VRuNi2 (P4/mmm)

VRuNi2 was derived from VFePt2 (P4/mmm) by replacing Fe by Ru, then replacing Pt by Co, then replacing Co by Ni.

Method
Structure relaxed by r2SCAN in our DFT code. Also run on that structure: RPA@r2SCAN (VASP). Relaxed separately: the hybrid HSE06 (our DFT code) and PBEsol (our DFT code).

Computing times, on virtual CPUs of a shared AMD EPYC server
Method | k-points | One run
r2SCAN (our DFT code) | 10×10×10 | 49 s on 1 CPU
PBEsol (our DFT code) | 10×10×10 | 32 s on 1 CPU
HSE06 (our DFT code) | 8×8×8 | 98 s on 2 CPUs
HISS (our DFT code) | 8×8×8 | 90 s on 2 CPUs
RPA@r2SCAN (VASP) | n/a | not given
PBEsol+DMFT (w2dynamics) | 18×18×18 | not given
One run is the wall time to compute the 4-atom cell from scratch, at fixed geometry with those k-points, plus any analysis of its bands, orbitals and charges, which differs between methods. The RPA's time for a cell covers about twenty starts of its program, on the primitive cell and several k-meshes, which count as one run. DMFT's k-points and times are for primitive cells, which can have fewer atoms, and one run covers its bands and all the iterations of its loop.

The properties listed below are for a state with no moment on Ni. The RPA's numerical error is about 5 meV per atom in a crystal with a clear gap and 15 in one without, or at times three times that, so it doesn't resolve smaller differences. Its formation energies count from magnetic elements whose own energies can be 0.1 to 0.2 eV per atom off. The Fermi velocity is from interpolated bands, which at times puts it 10 to 20% too low. HSE06 tends to make a metal's bands too wide and its moments too large, so a GGA is often nearer to measurement. The density of states is a broadened average over interpolated bands, and can be 20% or more from the value at the Fermi level itself.

Structure
The crystal is tetragonal (P4/mmm). Its primitive cell in fractional coordinates:
a, b, c = 3.535, 3.535, 3.754 Å; α, β, γ = 90°, 90°, 90°
V 0 0 0
Ru 0.5 0.5 0
Ni 0 0.5 0.5
Ni 0.5 0 0.5

Properties
Property | r2SCAN | HSE06 | PBEsol | RPA@r2SCAN
Formation energy (eV/atom) | −0.200 | −0.138 | −0.216 | −0.183
Volume per atom (Å³) | 11.73 | 11.59 | 11.60 | n/a
Bulk modulus (GPa) | n/a | 264 | 264 | n/a
Density of states at E_F (states/eV per atom) | 0.92 | 0.64 | 0.94 | n/a
Shear modulus (GPa) | n/a | 124 | 131 | n/a
Debye temperature from elasticity (K) | n/a | 527 | 540 | n/a
Highest phonon at Γ (cm⁻¹) | 275 | 279 | 276 | n/a
Mean Fermi velocity (10⁵ m/s) | 2.4 | 3.5 | 2.3 | n/a

It has no band gap in r2SCAN, and the states at the Fermi level are mainly Ni d and Ru d. It has none in HSE06 or HISS either. Dynamical mean-field theory (PBEsol+DMFT in w2dynamics; U = 8.5 eV and J = 0.93 eV on Ni d; U = 4.7 eV and J = 0.62 eV on Ru d; U = 4.9 eV and J = 0.64 eV on V d) describes the paramagnet at 600 K. Such results depend on U and J. The paramagnet is a Fermi liquid. It has a mass enhancement of 1.4 and no large unscreened d moment.

Stability
At 0 K, r2SCAN finds no imaginary vibration at the zone centre.